Relaxed structures from a DFT study of C on Pb's site in Pb2ZrTiO6 (R3m)

They can include metastable forms and reference structures, such as a clean host or a free molecule. Learned potentials proposed many of the starting structures, and made any amorphous part.

A periodic cell (CO36Pb11Ti6Zr6), relaxed in r2SCAN:
60
Lattice="5.7339 -6.621 -4.7477 -2.867 8.2762 -4.7477 5.7339 6.621 4.7477" pbc="T T T"
O 3.853 2.532 -7.973
O 3.02 -0.022 -7.407
Ti 2.752 1.559 -6.214
O 4.538 1.006 -5.454
O 5.71 -1.664 -5.359
O 7.068 5.743 -5.266
O 1.402 5.766 -5.251
O 4.262 5.856 -5.277
O 3.024 3.254 -5.22
O 1.713 0.745 -4.947
Pb 5.578 3.328 -4.888
C 5.95 -5.18 -4.14
Zr 8.538 5.087 -3.985
Zr 5.637 0.017 -3.938
Zr 2.774 4.901 -3.879
O 4.168 -0.887 -2.887
O 7.11 -0.914 -2.853
O 5.7 1.765 -2.896
O 4.491 4.194 -2.907
O 4.267 9.125 -2.927
O 7.252 3.999 -2.83
O 3.02 6.683 -2.817
Pb 2.592 1.51 -2.715
O 1.442 9.004 -2.725
Pb 8.338 1.796 -2.594
O 1.553 3.953 -2.591
Pb 5.524 6.518 -2.553
Pb -0.186 6.535 -2.543
Pb 5.783 -2.963 -2.391
O 6.985 8.824 -2.397
Ti -0.176 3.356 -1.742
Ti 8.671 -1.681 -1.533
Ti 2.828 -1.592 -1.459
Ti 5.675 3.3 -1.535
Ti 2.845 8.222 -1.511
O 9.779 2.674 -0.817
O 7.035 2.42 -0.577
O 5.791 4.965 -0.56
O 4.469 7.493 -0.59
O 4.341 12.313 -0.606
O 2.867 -0.022 -0.51
O 8.529 -0.033 -0.539
O 4.19 2.584 -0.536
O 3.02 9.873 -0.55
O 1.621 7.352 -0.446
Pb 5.545 9.786 -0.4
O 0.924 2.123 -0.258
Pb 8.481 4.809 -0.152
Pb 6.075 0.01 -0.098
Pb 2.688 4.995 -0.085
Zr 9.054 1.52 0.774
Zr 3.049 1.624 0.817
Zr 5.663 6.529 0.923
O 4.501 10.802 1.74
O 8.573 3.269 1.787
O 4.098 5.683 1.841
O 2.645 3.31 1.885
O 5.811 8.351 1.883
O 7.205 5.693 1.959
Pb 6.161 3.084 2.085

A periodic cell (CO36Pb11Ti6Zr6, charge -2), relaxed in r2SCAN:
60
Lattice="5.7339 -6.621 -4.7477 -2.867 8.2762 -4.7477 5.7339 6.621 4.7477" pbc="T T T"
O 4.45 2.275 -7.213
Pb 2.814 4.938 -7.137
Ti 2.991 1.617 -6.328
O 5.653 -1.675 -5.325
O 7.086 5.629 -5.29
O 1.394 5.719 -5.308
O 4.28 5.718 -5.321
O 2.756 3.28 -5.233
O 4.068 0.758 -5.002
Pb 2.956 -1.716 -4.86
Pb 0.208 3.289 -4.946
Pb 5.88 3.285 -4.85
Zr 5.81 -0.094 -3.923
Zr 2.944 4.914 -3.861
Zr 8.624 5.073 -3.906
O 1.244 4.187 -2.954
O 7.286 -0.962 -2.864
O 7.137 3.949 -2.856
O 1.563 9.032 -2.868
O 4.275 -0.933 -2.819
Pb 3.186 1.403 -2.765
O 5.643 1.644 -2.82
O 4.364 4.027 -2.791
O 2.741 6.652 -2.819
O 4.276 8.943 -2.803
O 7.269 9.095 -2.751
Pb 0.284 6.539 -2.573
O 8.455 6.604 -2.629
Pb 8.55 1.91 -2.535
Pb 5.899 6.707 -2.375
Ti -0.089 3.308 -1.627
Ti 2.83 -1.689 -1.494
Ti 8.601 -1.646 -1.481
Ti 5.704 3.261 -1.45
Ti 2.93 8.277 -1.508
O 1.694 2.68 -0.76
O 9.656 2.655 -0.674
O 1.337 7.459 -0.586
O 4.288 12.373 -0.551
O 2.95 -0.05 -0.544
O 8.545 -0.11 -0.486
O 7.044 2.314 -0.506
O 4.357 2.446 -0.464
O 5.734 4.924 -0.509
O 4.179 7.34 -0.454
O 6.991 7.528 -0.49
O 2.784 9.88 -0.547
Pb 5.799 0.096 -0.084
C 0.762 2.15 -0.08
Pb 3.08 4.987 -0.023
Zr 8.712 1.595 0.846
Zr 2.842 1.526 0.865
Zr 5.781 6.629 0.965
O 2.896 3.301 1.845
O 8.611 3.36 1.887
O 4.276 5.587 1.926
O 7.307 5.761 1.91
O 4.261 10.64 1.855
O 5.691 8.355 1.974
Pb 5.601 3.285 2.264

A periodic cell (CO36Pb11Ti6Zr6, charge -3, atomic moments summing to 0.6 μB), relaxed in r2SCAN:
60
Lattice="5.7339 -6.621 -4.7477 -2.867 8.2762 -4.7477 5.7339 6.621 4.7477" pbc="T T T"
O 4.141 2.552 -7.451
Ti 2.944 1.641 -6.297
O 5.96 -1.543 -5.329
O 4.331 5.577 -5.266
O 1.444 5.796 -5.298
O 4.269 0.811 -5.238
O 7.097 5.715 -5.222
O 2.702 3.203 -5.127
Pb 0.258 3.232 -4.971
Pb 5.932 3.394 -4.824
O 4.496 -3.665 -4.706
Zr 5.703 0.005 -3.861
Zr 8.69 5.063 -3.871
Zr 2.952 4.912 -3.837
O 0.29 1.812 -3.046
O 4.199 -0.958 -2.89
O 7.081 4.108 -2.881
O 1.273 4.236 -2.899
O 4.06 9.175 -2.879
O 7.143 -0.98 -2.773
O 5.768 1.712 -2.773
O 2.801 6.711 -2.837
O 1.388 9.001 -2.774
O 4.337 4.036 -2.698
O 8.503 6.675 -2.719
O 7.025 8.999 -2.578
Pb 2.672 1.489 -2.533
Pb 8.546 1.809 -2.534
Pb 0.251 6.541 -2.454
Pb 5.996 6.651 -2.46
Pb 5.928 -3.239 -2.436
Ti 0.019 3.294 -1.557
Ti 2.882 -1.706 -1.483
Ti 5.687 3.255 -1.455
Ti 2.896 8.288 -1.475
Ti 8.662 -1.629 -1.43
C 10.243 1.849 -0.784
O 2.906 -0.008 -0.567
O 7.282 2.498 -0.596
O 1.599 2.61 -0.611
O 7.181 7.301 -0.498
O 1.463 7.489 -0.49
O 4.318 7.508 -0.532
O 2.803 9.947 -0.527
O 4.343 12.386 -0.47
O 4.459 2.414 -0.362
O 5.784 4.904 -0.44
O 8.286 -0.223 -0.304
Pb 8.46 5.056 -0.07
Pb 5.75 0.019 -0.039
Pb 2.707 4.833 -0.036
Zr 2.797 1.557 0.862
Zr 8.681 1.594 0.857
Zr 5.653 6.586 0.907
O 2.798 3.379 1.86
O 7.236 5.809 1.936
O 8.349 3.373 1.971
O 4.141 5.844 2.041
O 4.256 10.646 2.074
Pb 5.916 3.198 2.251

A periodic cell (CO36Pb11Ti6Zr6, charge -4), relaxed in r2SCAN:
60
Lattice="5.7339 -6.621 -4.7477 -2.867 8.2762 -4.7477 5.7339 6.621 4.7477" pbc="T T T"
O 4.153 2.521 -7.455
Ti 2.938 1.609 -6.315
O 5.971 -1.555 -5.356
O 1.462 5.779 -5.357
O 4.237 0.761 -5.253
O 4.354 5.553 -5.285
O 7.114 5.706 -5.266
O 2.708 3.169 -5.133
Pb 0.263 3.209 -4.996
Pb 5.935 3.354 -4.869
O 4.432 -3.575 -4.693
Zr 5.75 0 -3.896
Zr 2.939 4.911 -3.89
Zr 8.668 5.038 -3.898
O 1.257 4.218 -2.955
O 4.213 -0.985 -2.939
O 6.99 4.149 -2.906
O 2.774 6.695 -2.861
O 4.074 9.139 -2.904
O 7.128 -1.016 -2.784
O 5.67 1.717 -2.835
O 1.419 9.023 -2.826
O 4.245 3.992 -2.696
O 8.469 6.663 -2.747
O 7.022 8.991 -2.56
Pb 5.87 -3.216 -2.475
Pb 2.911 1.642 -2.479
Pb 8.762 1.753 -2.513
Pb 0.231 6.442 -2.491
Pb 5.973 6.647 -2.475
Ti 2.848 -1.702 -1.507
Ti 8.675 -1.646 -1.47
Ti -0.018 3.201 -1.545
Ti 5.744 3.271 -1.486
Ti 2.904 8.259 -1.509
C 10.31 1.806 -0.741
O 2.929 -0.018 -0.595
O 7.255 2.483 -0.609
O 1.681 2.646 -0.632
O 4.296 7.476 -0.568
O 2.8 9.947 -0.565
O 4.443 2.359 -0.454
O 5.72 4.883 -0.466
O 7.139 7.301 -0.518
O 1.427 7.503 -0.544
O 4.362 12.385 -0.448
O 8.306 -0.237 -0.336
Pb 5.751 0.049 -0.063
Pb 2.749 4.799 -0.095
Pb 8.564 5.005 -0.066
Zr 8.744 1.571 0.804
Zr 2.784 1.545 0.857
Zr 5.719 6.571 0.905
O 5.92 8.425 1.686
O 2.856 3.373 1.829
O 7.221 5.734 1.94
O 8.35 3.339 1.971
O 4.135 5.883 2.029
O 4.218 10.663 2.071
Pb 5.935 3.135 2.201

A periodic cell (CO36Pb11Ti6Zr6, charge -1, atomic moments summing to 0.7 μB), relaxed in r2SCAN:
60
Lattice="5.7339 -6.621 -4.7477 -2.867 8.2762 -4.7477 5.7339 6.621 4.7477" pbc="T T T"
O 3.851 2.561 -7.95
O 3.021 -0.027 -7.406
Ti 2.765 1.556 -6.219
O 4.545 1.03 -5.458
O 5.694 -1.621 -5.364
O 7.074 5.735 -5.253
O 4.26 5.865 -5.257
O 3.01 3.261 -5.216
O 1.383 5.757 -5.242
O 1.733 0.735 -4.949
Pb 5.578 3.318 -4.891
C 5.906 -5.16 -4.122
Zr 5.643 0.007 -3.952
Zr 8.546 5.057 -3.982
Zr 2.777 4.915 -3.888
O -1.211 4.196 -3.009
O 4.171 -0.895 -2.89
O 7.114 -0.908 -2.853
O 5.674 1.761 -2.892
O 4.49 4.197 -2.916
O 4.26 9.116 -2.922
O 7.244 3.996 -2.821
O 3.008 6.68 -2.806
Pb 2.607 1.515 -2.718
O 1.434 9.024 -2.722
Pb 8.36 1.76 -2.565
O 1.583 3.946 -2.575
Pb -0.221 6.513 -2.554
Pb 5.528 6.524 -2.556
Pb 5.76 -2.982 -2.395
O 6.978 8.792 -2.387
Ti -0.127 3.333 -1.725
Ti 5.663 3.293 -1.552
Ti 8.671 -1.714 -1.548
Ti 2.82 -1.594 -1.471
Ti 2.846 8.217 -1.517
O 9.776 2.683 -0.829
O 8.526 -0.005 -0.551
O 7.025 2.419 -0.573
O 5.77 4.968 -0.562
O 4.472 7.498 -0.597
O 4.336 12.305 -0.615
O 2.86 -0.021 -0.524
O 4.16 2.587 -0.53
O 3.024 9.879 -0.546
O 1.624 7.371 -0.43
Pb 5.535 9.796 -0.382
O 0.894 2.156 -0.249
Pb 8.486 4.788 -0.161
Pb 6.103 0.035 -0.115
Pb 2.716 4.985 -0.079
Zr 9.107 1.508 0.767
Zr 3.013 1.605 0.82
Zr 5.67 6.526 0.91
O 8.582 3.263 1.785
O 4.104 5.721 1.849
O 2.672 3.339 1.897
O 7.208 5.679 1.949
O 5.816 8.348 1.856
Pb 6.165 3.063 2.069

A periodic cell (CO78Pb25Ti13Zr13), relaxed in r2SCAN:
130
Lattice="11.4679 -3.3105 4.7477 8.6009 1.6552 -9.4954 2.867 8.2762 9.4954" pbc="T T T"
O 9.596 2.524 -7.994
Ti 8.536 1.614 -6.152
O 10.258 1.015 -5.391
O 13 0.776 -5.289
O 15.754 0.76 -5.307
O 8.826 3.357 -5.318
O 7.464 0.813 -4.894
Pb 11.339 3.275 -4.827
Zr 17.662 -0.073 -3.928
Zr 11.554 0.029 -3.88
Zr 8.566 4.929 -3.87
O 15.784 -0.787 -2.954
O 17.222 1.701 -2.934
O 11.385 1.79 -2.858
O 10.191 4.229 -2.886
O 13.031 -0.834 -2.783
O 5.528 1.735 -2.809
O 7.144 3.989 -2.799
O 12.861 4.11 -2.772
Pb 14.718 1.409 -2.583
Pb 8.729 1.582 -2.486
Pb 11.419 6.437 -2.456
O 18.447 -1.068 -2.352
Ti 14.303 -1.687 -1.5
Ti 5.776 3.348 -1.536
Ti 11.525 3.282 -1.474
Ti 17.19 3.343 -1.488
O 3.018 0.025 -0.561
O 15.797 2.453 -0.595
O 4.114 2.635 -0.582
O 9.95 2.605 -0.596
O 10.001 7.359 -0.551
O 8.758 -0.013 -0.537
O 14.502 -0.007 -0.548
O 7.039 2.389 -0.515
O 18.628 2.48 -0.53
O 11.503 4.973 -0.546
O 17.228 4.956 -0.537
O 12.993 7.411 -0.475
O 12.812 2.467 -0.413
Pb 11.319 -0.169 -0.198
Pb 5.788 -0.116 -0.075
Pb 17.085 -0.011 -0.15
Pb 8.698 5.05 -0.08
Pb 14.213 4.971 -0.051
Zr 3.022 1.686 0.828
Zr 8.58 1.723 0.827
Zr 14.292 1.624 0.882
Zr 17.193 6.586 0.885
Zr 11.475 6.823 0.882
O 11.329 -1.511 1.818
O 10.256 0.97 1.786
O 10.014 5.651 1.838
O 7.164 0.689 1.88
O 4.354 0.796 1.94
O 15.926 0.883 1.864
O 2.695 3.373 1.893
O 8.497 3.402 1.914
O 14.382 3.399 1.878
O 20.04 3.394 1.896
O 12.911 5.67 1.861
O 18.691 5.736 1.937
O 7.264 5.763 1.886
O 15.625 5.797 1.893
O 13.022 0.593 2.097
Pb 14.524 -1.706 2.18
Pb 11.466 3.621 2.167
O 11.479 8.289 2.19
Pb 8.473 8.424 2.23
Pb 8.573 -1.654 2.256
Pb 17.134 3.275 2.296
Pb 5.895 3.444 2.306
Pb 14.446 8.246 2.33
Ti 11.373 0.156 3.068
Ti 8.621 5.037 3.245
Ti 14.353 4.979 3.247
Ti 5.818 0.01 3.259
Ti 20.095 4.961 3.251
O 9.816 -0.569 3.978
O 5.865 1.657 4.192
O 17.235 1.667 4.183
O 12.92 4.139 4.17
O 15.747 4.106 4.192
O 4.309 4.154 4.213
O 7.162 4.246 4.194
O 10.051 4.159 4.176
O 18.657 4.16 4.216
O 14.256 6.65 4.171
O 20.088 6.624 4.221
O 8.689 6.672 4.176
O 11.551 1.587 4.266
O 12.402 -1.213 4.449
Pb 8.633 1.58 4.669
Pb 14.344 1.753 4.661
Pb 5.723 6.541 4.739
Pb 11.537 6.702 4.662
Pb 17.468 6.801 4.667
C 11.692 -1.875 5.343
Zr 5.726 3.24 5.644
Zr 11.443 3.351 5.568
Zr 17.225 3.357 5.621
Zr 8.638 8.264 5.643
O 15.735 2.368 6.614
O 7.329 2.483 6.64
O 13.029 2.542 6.63
O 5.817 5.039 6.633
O 11.599 5.086 6.646
O 7.088 7.391 6.596
O 12.798 7.53 6.57
O 10.037 2.39 6.663
O 17.318 5.079 6.69
O 4.413 7.388 6.68
O 10.069 7.359 6.78
Pb 14.188 4.884 7.044
Pb 8.392 4.972 7.016
Pb 11.528 0.338 7.103
Ti 14.384 1.675 8.005
Ti 11.429 6.585 7.983
Ti 5.688 6.669 8.035
O 14.411 3.355 8.915
O 7.236 5.818 8.897
O 13.023 5.845 8.884
O 18.796 5.881 8.902
O 12.893 0.984 8.97
O 10.119 5.807 9.039
O 15.876 5.838 9.049
Pb 11.455 3.267 9.497
Zr 14.35 4.95 10.448
O 12.789 4.073 11.361
O 8.558 6.712 11.364

A periodic cell (CO78Pb25Ti13Zr13, charge +2), relaxed in r2SCAN:
130
Lattice="11.4679 -3.3105 4.7477 8.6009 1.6552 -9.4954 2.867 8.2762 9.4954" pbc="T T T"
C 9.814 1.382 -8.601
O 9.839 2.4 -7.776
Ti 8.514 1.72 -6.118
O 10.038 0.785 -5.431
O 7.258 0.616 -5.307
O 12.971 0.784 -5.3
O 8.603 3.252 -5.188
Pb 11.506 3.368 -4.786
Zr 11.462 0.028 -3.899
Zr 8.596 4.999 -3.864
Zr 17.36 -0.074 -3.834
O 15.648 -0.781 -2.9
O 17.236 1.73 -2.879
O 5.881 1.795 -2.918
O 11.518 1.812 -2.943
O 6.998 4.233 -2.861
O 12.783 4.249 -2.863
O 12.929 -0.895 -2.818
O 10.093 4.122 -2.827
O 18.626 -1.007 -2.651
Pb 11.394 6.584 -2.556
Pb 8.576 1.643 -2.452
Pb 14.443 1.579 -2.506
Ti 14.328 -1.624 -1.509
Ti 11.467 3.284 -1.525
Ti 17.206 3.317 -1.521
Ti 5.787 3.363 -1.53
O 12.977 7.071 -0.764
O 8.512 0.021 -0.553
O 14.347 0.001 -0.558
O 4.357 2.321 -0.626
O 10.087 2.37 -0.605
O 15.832 2.436 -0.552
O 12.932 2.502 -0.613
O 18.68 2.526 -0.602
O 7.216 2.57 -0.586
O 17.145 4.988 -0.606
O 10.026 7.408 -0.614
O 11.36 4.884 -0.455
O 2.042 -0.236 -0.09
Pb 5.8 0.016 -0.054
Pb 17.135 0.053 -0.065
Pb 14.38 5.001 -0.076
Pb 8.607 5.064 -0.062
Pb 11.441 0.054 -0.045
Zr 11.5 6.557 0.735
Zr 14.321 1.745 0.84
Zr 2.987 1.849 0.803
Zr 8.617 1.704 0.873
O 11.916 8.687 1.238
O 4.288 0.684 1.8
O 12.828 0.793 1.834
O 8.759 3.487 1.832
O 11.498 -1.525 1.91
O 15.744 0.666 1.879
O 10.112 0.796 1.875
O 7.028 0.919 1.873
O 14.328 3.446 1.886
O 20.08 3.441 1.866
O 7.213 5.716 1.882
O 18.67 5.685 1.884
O 12.967 5.827 1.909
O 15.687 5.801 1.877
O 9.948 6.004 1.933
O 2.937 3.391 1.963
Pb 14.32 -1.347 2.148
Pb 8.629 -1.649 2.346
Pb 11.41 3.285 2.288
Pb 5.813 3.384 2.292
Pb 17.304 3.426 2.289
Pb 14.64 8.112 2.331
Pb 8.52 8.272 2.32
Ti 5.768 0.03 3.241
Ti 14.336 4.981 3.245
Ti 11.483 -0.018 3.271
Ti 8.607 5.016 3.254
Ti 20.119 5.002 3.261
O 11.441 1.69 4.148
O 7.215 4.055 4.119
O 10.044 -0.779 4.218
O 7.202 -0.71 4.177
O 13.009 -0.682 4.156
O 17.134 1.626 4.211
O 5.603 1.69 4.168
O 12.973 4.086 4.215
O 15.775 4.136 4.165
O 18.652 4.108 4.18
O 10.079 4.246 4.179
O 4.349 4.292 4.222
O 14.37 6.604 4.219
O 19.956 6.653 4.185
O 8.445 6.61 4.259
Pb 14.289 1.856 4.637
Pb 5.688 6.709 4.627
Pb 8.642 1.541 4.682
Pb 11.438 6.719 4.693
Pb 17.287 6.665 4.707
Zr 5.777 3.28 5.588
Zr 17.179 3.331 5.606
Zr 11.464 3.384 5.596
Zr 8.526 8.285 5.697
O 12.917 2.345 6.607
O 7.24 2.37 6.616
O 9.973 2.428 6.604
O 15.623 2.522 6.637
O 6.004 5.089 6.569
O 17.276 5.077 6.639
O 4.331 7.243 6.611
O 10.058 7.342 6.644
O 12.778 7.484 6.629
O 11.506 5.069 6.675
O 6.977 7.623 6.804
Pb 11.493 0.298 7.011
Pb 8.692 4.973 7.021
Pb 14.333 5.08 7.078
Ti 5.7 6.419 7.856
Ti 14.367 1.721 8.014
Ti 11.486 6.647 8.008
O 12.918 0.837 8.941
O 14.25 3.357 8.936
O 10.063 5.774 8.938
O 12.944 5.878 8.946
O 18.678 5.86 8.935
O 15.824 5.743 8.97
O 7.135 5.915 8.978
Pb 11.518 3.346 9.447
Zr 8.65 4.977 10.338
Zr 14.348 4.995 10.445
O 12.754 4.161 11.369
O 8.686 6.725 11.388

A periodic cell (CO78Pb25Ti13Zr13, charge -2), relaxed in r2SCAN:
130
Lattice="11.4679 -3.3105 4.7477 8.6009 1.6552 -9.4954 2.867 8.2762 9.4954" pbc="T T T"
O 9.939 2.428 -7.472
Ti 8.623 1.614 -6.23
O 7.284 0.755 -5.195
O 13 0.762 -5.245
O 10.191 0.9 -5.228
O 8.784 3.229 -5.051
Pb 11.21 3.233 -4.852
Zr 17.197 -0.019 -4.023
Zr 8.539 4.936 -3.893
Zr 11.498 0.018 -3.836
C 18.746 -1.474 -3.122
O 15.635 -0.767 -2.933
O 5.791 1.729 -2.855
O 17.014 1.798 -2.947
O 12.944 -1.01 -2.833
O 11.453 1.772 -2.814
O 7.032 4.142 -2.839
O 10.154 4.225 -2.831
O 12.831 4.154 -2.751
Pb 14.53 1.522 -2.506
Pb 8.553 1.617 -2.462
Pb 11.289 6.436 -2.469
O 18.643 -0.424 -2.391
Ti 14.314 -1.681 -1.5
Ti 5.702 3.295 -1.481
Ti 11.475 3.285 -1.49
Ti 17.176 3.293 -1.546
O 2.918 -0.015 -0.564
O 8.624 0.016 -0.575
O 14.345 -0.006 -0.596
O 7.161 2.496 -0.567
O 9.999 2.527 -0.555
O 15.764 2.455 -0.596
O 18.624 2.467 -0.601
O 17.188 4.959 -0.626
O 4.325 2.422 -0.547
O 12.868 2.565 -0.453
O 11.414 4.988 -0.545
O 13.004 7.345 -0.486
O 9.989 7.482 -0.524
Pb 5.619 0.036 -0.062
Pb 8.647 4.945 -0.057
Pb 14.19 4.932 -0.097
Pb 11.386 -0.054 -0.025
Pb 17.114 -0.043 0.022
Zr 17.13 6.617 0.828
Zr 2.7 1.58 0.87
Zr 8.577 1.65 0.866
Zr 14.292 1.65 0.872
Zr 11.44 6.729 0.856
O 12.908 5.519 1.811
O 18.585 5.587 1.81
O 11.51 -1.562 1.874
O 10.093 0.741 1.873
O 15.802 0.681 1.872
O 4.358 0.796 1.876
O 7.033 0.832 1.85
O 12.813 0.759 1.874
O 14.449 3.344 1.932
O 2.921 3.368 1.864
O 8.595 3.425 1.87
O 20.156 3.417 1.874
O 9.974 5.727 1.863
O 7.282 5.817 1.856
O 15.616 5.771 1.858
Pb 8.53 -1.704 2.187
Pb 5.53 3.128 2.235
Pb 11.438 3.468 2.232
Pb 8.365 8.073 2.243
Pb 14.277 -1.631 2.311
Pb 17.151 3.363 2.282
O 11.829 8.03 2.298
Pb 14.203 8.265 2.304
Ti 5.704 -0.046 3.228
Ti 8.536 4.919 3.231
Ti 14.309 4.966 3.214
Ti 20.041 4.958 3.233
Ti 11.437 0.011 3.251
O 19.761 6.661 4.018
O 7.205 -0.75 4.131
O 14.219 6.62 4.142
O 10.025 -0.799 4.203
O 12.961 -0.75 4.173
O 11.484 1.627 4.193
O 17.137 1.645 4.202
O 5.732 1.662 4.164
O 10.019 4.144 4.184
O 12.903 4.101 4.178
O 18.616 4.111 4.158
O 4.279 4.181 4.202
O 7.159 4.16 4.184
O 15.79 4.215 4.192
O 8.566 6.625 4.157
Pb 11.5 6.758 4.567
Pb 8.543 1.631 4.66
Pb 14.232 1.586 4.673
Pb 5.712 6.596 4.731
Pb 17.225 6.561 4.654
Zr 5.643 3.258 5.594
Zr 17.13 3.262 5.596
Zr 11.431 3.383 5.583
Zr 8.614 8.246 5.618
O 10.003 2.33 6.596
O 12.922 2.332 6.587
O 7.286 2.536 6.582
O 15.636 2.467 6.648
O 5.835 5.048 6.608
O 17.368 5.043 6.622
O 4.36 7.332 6.65
O 7.057 7.418 6.584
O 12.817 7.412 6.601
O 11.58 5.009 6.732
O 10.099 7.358 6.695
Pb 11.527 0.301 6.982
Pb 8.328 4.896 6.956
Pb 14.214 5.073 7.067
Ti 14.334 1.695 8.002
Ti 5.65 6.63 7.999
Ti 11.405 6.606 7.985
O 12.886 0.826 8.898
O 14.264 3.321 8.937
O 7.22 5.826 8.866
O 13.001 5.895 8.934
O 18.715 5.852 8.896
O 15.843 5.733 8.977
O 10.156 5.756 9.057
Pb 11.375 3.343 9.442
Zr 14.305 4.944 10.42
O 12.682 4.202 11.343
O 8.664 6.701 11.379

A periodic cell (CO78Pb25Ti13Zr13, charge -4), relaxed in r2SCAN:
130
Lattice="11.4679 -3.3105 4.7477 8.6009 1.6552 -9.4954 2.867 8.2762 9.4954" pbc="T T T"
O 9.912 2.587 -7.433
Ti 8.67 1.649 -6.293
O 10.062 0.87 -5.26
O 12.931 0.856 -5.255
O 7.192 0.792 -5.215
O 8.499 3.279 -5.161
Pb 11.498 3.291 -4.757
Zr 17.373 -0.07 -3.916
Zr 11.503 0.009 -3.85
Zr 8.631 4.956 -3.846
O 15.571 -0.74 -2.885
O 5.845 1.755 -2.851
O 12.777 4.175 -2.864
O 12.895 -0.979 -2.798
O 16.988 1.728 -2.778
O 11.466 1.765 -2.837
O 10.096 4.098 -2.8
O 7.031 4.223 -2.825
O 18.532 -0.864 -2.534
Pb 14.613 1.499 -2.522
Pb 8.643 1.645 -2.421
Pb 11.498 6.522 -2.402
Ti 14.389 -1.688 -1.519
Ti 5.739 3.305 -1.481
Ti 11.528 3.288 -1.456
Ti 17.217 3.297 -1.494
O 8.604 0.012 -0.59
O 7.244 2.512 -0.574
O 18.664 2.501 -0.578
O 17.258 4.975 -0.577
O 10.028 7.402 -0.576
O 12.958 7.36 -0.563
O 2.91 -0.015 -0.531
O 14.268 -0.02 -0.545
O 4.447 2.344 -0.494
O 10.091 2.45 -0.513
O 15.792 2.52 -0.489
O 12.923 2.554 -0.51
O 11.47 4.978 -0.547
Pb 17.455 -0.136 -0.164
Pb 11.627 0.012 -0.098
Pb 5.661 0.122 -0.039
Pb 8.653 4.986 -0.004
Pb 14.29 4.996 -0.017
Zr 2.768 1.605 0.88
Zr 8.631 1.651 0.886
Zr 14.42 1.654 0.874
Zr 11.49 6.732 0.894
O 11.759 -1.511 1.706
O 12.775 0.891 1.779
O 2.954 3.419 1.846
O 20.122 3.451 1.834
O 15.653 5.786 1.842
O 4.329 0.781 1.901
O 7.013 0.855 1.857
O 8.659 3.395 1.894
O 14.288 3.408 1.938
O 7.231 5.683 1.879
O 18.637 5.662 1.926
O 9.929 5.82 1.875
O 12.981 5.779 1.873
O 10.056 0.705 1.968
O 15.744 0.686 2.022
O 11.422 8.357 2.044
Pb 8.741 -1.615 2.259
Pb 14.358 -1.613 2.289
Pb 11.621 3.214 2.275
Pb 5.674 3.275 2.292
Pb 17.326 3.291 2.31
Pb 14.455 8.241 2.332
Pb 8.771 8.287 2.32
Ti 11.478 -0.086 3.221
Ti 5.772 -0.003 3.248
Ti 8.624 4.951 3.254
Ti 14.372 4.971 3.267
Ti 20.097 4.968 3.301
C 10.305 -1.471 3.993
O 13.166 -0.625 4.127
O 11.694 1.797 4.125
O 18.663 3.956 4.135
O 7.224 -0.76 4.157
O 17.137 1.618 4.244
O 5.698 1.664 4.197
O 7.17 4.139 4.178
O 4.318 4.152 4.181
O 10.031 4.159 4.219
O 15.817 4.21 4.185
O 8.57 6.614 4.194
O 14.344 6.678 4.154
O 12.932 4.268 4.252
O 19.77 6.429 4.393
Pb 14.237 1.551 4.636
Pb 8.589 1.67 4.715
Pb 5.8 6.608 4.715
Pb 11.526 6.603 4.722
Pb 17.316 6.584 4.698
O 10.166 -0.227 4.781
Zr 5.751 3.312 5.63
Zr 11.486 3.297 5.613
Zr 17.201 3.273 5.638
Zr 8.648 8.265 5.649
O 9.971 2.34 6.58
O 5.764 5.069 6.61
O 17.328 5.078 6.581
O 4.394 7.356 6.644
O 7.081 7.414 6.627
O 12.808 7.399 6.605
O 12.954 2.365 6.665
O 7.259 2.488 6.667
O 15.679 2.552 6.74
O 11.493 5.041 6.663
O 10.108 7.339 6.666
Pb 11.541 0.03 7.078
Pb 8.59 4.978 7.082
Pb 14.39 5.004 7.073
Ti 14.354 1.676 8.004
Ti 5.708 6.646 8.014
Ti 11.485 6.611 8.016
O 15.847 5.649 8.893
O 7.186 5.786 8.903
O 10.066 5.758 8.948
O 12.957 5.824 8.935
O 18.692 5.848 8.934
O 12.956 0.754 8.955
O 14.25 3.282 9.007
Pb 11.461 3.331 9.493
Zr 14.364 4.936 10.414
Zr 8.622 4.989 10.377
O 12.737 4.266 11.444
O 8.481 6.719 11.418
